Computed properties of InGeP (P3m1)

This crystal was built from AlGeP (P3m1) by replacing Al by In.

How was it computed?
VASP relaxed the cell in r2SCAN, with PBE PAW potentials (P, Ge_d, In_d), a 500 eV cutoff, Gaussian smearing of 0.1 eV. That geometry also served for the hybrid HSE06 (VASP). A copy was also relaxed with PBEsol (VASP).

Computing times, on virtual CPUs of a shared Intel Xeon server
Method | k-points | One run
r2SCAN (VASP) | 11×11×4 | 5.5 min on 1 CPU
PBEsol (VASP) | 11×11×4 | 2 min on 1 CPU
OFR2 (VASP) | 11×11×4 | 3.1 min on 1 CPU
B1WC (VASP) | 6×6×2 | 2.7 min on 16 CPUs
HSE06 (VASP) | 10×10×4 | 24 min on 16 CPUs
RPA@r2SCAN (VASP) | n/a | 2.2 h on 16 CPUs
One run is the wall time to compute the 6-atom cell from scratch, at fixed geometry with those k-points, plus any analysis of its bands, orbitals and charges, which differs between methods. HSE06 (VASP) takes its exact exchange from every second k-point along each axis. The RPA's time for a cell covers about twenty starts of its program, on the primitive cell and several k-meshes, which count as one run.

The formation energy's elemental references include orthorhombic P. Optical values are for the mean permittivity over polarisations, from direct transitions, broadened by 0.1 eV or more, and lack excitons, local fields and phonons. They have a k-mesh of their own (18×18×6), which can leave them a few per cent off. For HSE06 they come from the transitions of r2SCAN, all moved by the difference between the direct gaps, which can jump by a few tenths of an eV where that gap changes its k-point or its bands. The onset of absorption is not the band gap. In tests on known crystals, it was typically 23% too low in PBEsol and 8% too low in r2SCAN, but 9% too high with the hybrid HSE06. In tests on transparent crystals, the index at 589 nm was typically 11% too high in PBEsol and 6% too high in r2SCAN, and 3 or 4% off with the hybrid HSE06.

Where are the atoms?
data_InGeP
_symmetry_space_group_name_H-M 'P3m1'
_symmetry_Int_Tables_number 156
_cell_length_a 4.114
_cell_length_b 4.114
_cell_length_c 10.162
_cell_angle_alpha 90
_cell_angle_beta 90
_cell_angle_gamma 120
loop_
_atom_site_label
_atom_site_fract_x
_atom_site_fract_y
_atom_site_fract_z
In1 0 0 0.9904
In2 0.3333 0.6667 0.3305
P1 0.3333 0.6667 0.0816
P2 0.6667 0.3333 0.4195
Ge1 0 0 0.7293
Ge2 0.6667 0.3333 0.6512

What is known of its stability?
At 0 K, the machine-learned potential PET-OMat-S finds no imaginary vibration in a supercell of 24 atoms. The RPA's numerical error is about 5 meV per atom in a crystal with a clear gap and 15 in one without, or at times three times that, so it doesn't resolve smaller differences. In RPA@r2SCAN (VASP), at the r2SCAN geometry, this crystal's formation energy from the elements is −0.173 eV/atom.

What does the calculation predict?
Property | r2SCAN | HSE06 | PBEsol
Band gap (eV) | 0.30 | 0.71 | 0.00
Formation energy (eV/atom) | −0.214 | n/a | −0.110
Volume per atom (Å³) | 24.83 | n/a | 24.59
Onset of strong absorption (10 per μm), in eV | 1.91 | 2.26 | n/a
Reflectance at 589 nm (%) | 41.3 | 35.2 | 41.2
Refractive index at 589 nm | 4.33 | 3.89 | 4.02

In r2SCAN the gap is direct; the valence edge is mainly Ge p and P p; the conduction edge is mainly Ge s.